Relaxed structures: Zn3Al2S6

In Zn3Al2S6, one S atom in 18 (site 3 of 4) was replaced by N, Cl or As. All runs used one cell of 33 atoms, in which the atoms and the lattice relaxed.

N substituting for S (site 3 of 4) in Zn3Al2S6 (R3), 1 in 18, spin-polarized, relaxed in r2SCAN (VASP):
33
Lattice="-6.5053 0 0 -3.2527 -5.6338 0 0 0 18.2988" pbc="T T T"
Al 0 0 0.009
S -3.253 -1.878 2.162
S -6.505 -3.756 2.257
S 0 0 2.301
Zn -4.295 -3.652 3.066
Zn -1.195 -1.894 3.066
Zn -4.267 -0.088 3.066
S -7.553 -5.623 5.413
S -4.365 -3.73 5.413
S -7.598 -1.915 5.413
Al -6.505 -3.756 6.147
Al -3.253 -1.878 6.082
S -3.253 -1.878 8.342
S -6.505 -3.756 8.408
N 0 0 8.762
Zn -4.178 -3.963 9.075
Zn -0.984 -1.636 9.075
Zn -4.596 -0.034 9.075
S -4.267 -3.753 11.438
S -1.122 -1.819 11.438
S -4.369 -0.062 11.438
Al -3.253 -1.878 12.172
Al 0 0 12.152
S -6.505 -3.756 14.304
S 0 0 14.434
S -3.253 -1.878 14.469
Zn -7.544 -5.522 15.226
Zn -4.456 -3.773 15.226
Zn -7.515 -1.973 15.226
S -7.627 -5.584 17.573
S -4.361 -3.813 17.573
S -7.528 -1.87 17.573
Al -6.505 -3.756 18.267

N substituting for S (site 3 of 4) in Zn3Al2S6 (R3), 1 in 18, spin-polarized, relaxed in PBEsol (VASP):
33
Lattice="-6.4583 0 0 -3.2291 -5.593 0 0 0 18.1786" pbc="T T T"
Al 0 0 -0.002
S -3.229 -1.864 2.116
S -6.458 -3.729 2.254
S 0 0 2.29
Zn -4.262 -3.621 3.051
Zn -1.191 -1.881 3.051
Zn -4.234 -0.091 3.051
S -7.55 -5.584 5.379
S -4.306 -3.747 5.379
S -7.519 -1.856 5.379
Al -3.229 -1.864 6.037
Al -6.458 -3.729 6.094
S -3.229 -1.864 8.305
S -6.458 -3.729 8.358
N 0 0 8.718
Zn -4.151 -3.941 9.013
Zn -0.97 -1.624 9.013
Zn -4.567 -0.028 9.013
S -4.298 -3.723 11.367
S -1.085 -1.861 11.367
S -4.304 -0.009 11.367
Al 0 0 12.049
Al -3.229 -1.864 12.086
S -6.458 -3.729 14.183
S 0 0 14.343
S -3.229 -1.864 14.384
Zn -7.493 -5.477 15.132
Zn -4.427 -3.75 15.132
Zn -7.455 -1.959 15.132
S -7.542 -5.592 17.462
S -4.302 -3.736 17.462
S -7.53 -1.858 17.462
Al -6.458 -3.729 18.139

Cl substituting for S (site 3 of 4) in Zn3Al2S6 (R3), 1 in 18, spin-polarized, relaxed in r2SCAN (VASP):
33
Lattice="-6.5924 0 0 -3.2962 -5.7092 0 0 0 18.4695" pbc="T T T"
Al 0 0 0.024
S -3.296 -1.903 2.157
S -6.592 -3.806 2.267
S 0 0 2.317
Zn -4.351 -3.694 3.041
Zn -1.218 -1.921 3.041
Zn -4.32 -0.094 3.041
S -7.606 -5.7 5.403
S -4.446 -3.738 5.403
S -7.725 -1.981 5.403
Al -6.592 -3.806 6.112
Al -3.296 -1.903 6.056
S -6.592 -3.806 8.424
S -3.296 -1.903 8.355
Cl 0 0 8.402
Zn -4.395 -3.753 9.283
Zn -1.144 -1.93 9.283
Zn -4.349 -0.026 9.283
S -4.253 -3.796 11.609
S -1.178 -1.785 11.609
S -4.457 -0.128 11.609
Al 0 0 12.347
Al -3.296 -1.903 12.416
S -6.592 -3.806 14.476
S 0 0 14.613
S -3.296 -1.903 14.693
Zn -7.649 -5.576 15.406
Zn -4.531 -3.836 15.406
Zn -7.597 -2.006 15.406
S -7.754 -5.615 17.751
S -4.445 -3.908 17.751
S -7.578 -1.896 17.751
Al -6.592 -3.806 18.452

Cl substituting for S (site 3 of 4) in Zn3Al2S6 (R3), 1 in 18, spin-polarized, relaxed in PBEsol (VASP):
33
Lattice="-6.5395 0 0 -3.2698 -5.6634 0 0 0 18.383" pbc="T T T"
Al 0 0 0.011
S -3.27 -1.888 2.123
S -6.54 -3.776 2.27
S 0 0 2.308
Zn -4.315 -3.663 3.034
Zn -1.21 -1.905 3.034
Zn -4.285 -0.095 3.034
S -7.607 -5.654 5.38
S -4.379 -3.761 5.38
S -7.633 -1.912 5.38
Al -3.27 -1.888 6.007
Al -6.54 -3.776 6.065
S -3.27 -1.888 8.319
S -6.54 -3.776 8.383
Cl 0 0 8.353
Zn -4.357 -3.726 9.247
Zn -1.134 -1.911 9.247
Zn -4.318 -0.027 9.247
S -4.285 -3.767 11.56
S -1.135 -1.827 11.56
S -4.39 -0.069 11.56
Al -3.27 -1.888 12.35
Al 0 0 12.287
S -6.54 -3.776 14.379
S -3.27 -1.888 14.628
S 0 0 14.559
Zn -7.583 -5.529 15.34
Zn -4.499 -3.803 15.34
Zn -7.536 -1.995 15.34
S -7.66 -5.622 17.671
S -4.38 -3.822 17.671
S -7.579 -1.882 17.671
Al -6.54 -3.776 18.358

As substituting for S (site 3 of 4) in Zn3Al2S6 (R3), 1 in 18, spin-polarized, relaxed in r2SCAN (VASP):
33
Lattice="-6.6247 0 0 -3.3124 -5.7372 0 0 0 18.2563" pbc="T T T"
Al 0 0 0.033
S -3.312 -1.912 2.143
S -6.625 -3.825 2.25
S 0 0 2.325
Zn -4.381 -3.702 3.024
Zn -1.228 -1.943 3.024
Zn -4.328 -0.092 3.024
S -7.612 -5.725 5.373
S -4.485 -3.73 5.373
S -7.777 -2.02 5.373
Al -6.625 -3.825 6.121
Al -3.312 -1.912 6.053
S -3.312 -1.912 8.317
As 0 0 8.319
S -6.625 -3.825 8.394
Zn -4.39 -3.815 9.112
Zn -1.126 -1.894 9.112
Zn -4.421 -0.028 9.112
S -4.297 -3.802 11.469
S -1.183 -1.821 11.469
S -4.456 -0.114 11.469
Al 0 0 12.117
Al -3.312 -1.912 12.228
S -6.625 -3.825 14.314
S 0 0 14.407
S -3.312 -1.912 14.517
Zn -7.699 -5.61 15.196
Zn -4.541 -3.863 15.196
Zn -7.634 -2.002 15.196
S -7.805 -5.63 17.544
S -4.472 -3.944 17.544
S -7.598 -1.9 17.544
Al -6.625 -3.825 18.222

As substituting for S (site 3 of 4) in Zn3Al2S6 (R3), 1 in 18, spin-polarized, relaxed in PBEsol (VASP):
33
Lattice="-6.5794 0 0 -3.2897 -5.6979 0 0 0 18.1201" pbc="T T T"
Al 0 0 0.022
S -3.29 -1.899 2.106
S -6.579 -3.799 2.252
S 0 0 2.315
Zn -4.346 -3.677 3.01
Zn -1.222 -1.925 3.01
Zn -4.301 -0.095 3.01
S -7.62 -5.687 5.344
S -4.424 -3.755 5.344
S -7.695 -1.953 5.344
Al -3.29 -1.899 6.007
Al -6.579 -3.799 6.071
As 0 0 8.201
S -6.579 -3.799 8.342
S -3.29 -1.899 8.274
Zn -4.358 -3.798 9.045
Zn -1.111 -1.876 9.045
Zn -4.399 -0.025 9.045
S -4.326 -3.777 11.387
S -1.145 -1.858 11.387
S -4.397 -0.063 11.387
Al 0 0 12.009
Al -3.29 -1.899 12.122
S -6.579 -3.799 14.176
S 0 0 14.308
S -3.29 -1.899 14.413
Zn -7.644 -5.57 15.083
Zn -4.513 -3.835 15.083
Zn -7.581 -1.991 15.083
S -7.721 -5.64 17.418
S -4.414 -3.867 17.418
S -7.603 -1.889 17.418
Al -6.579 -3.799 18.081
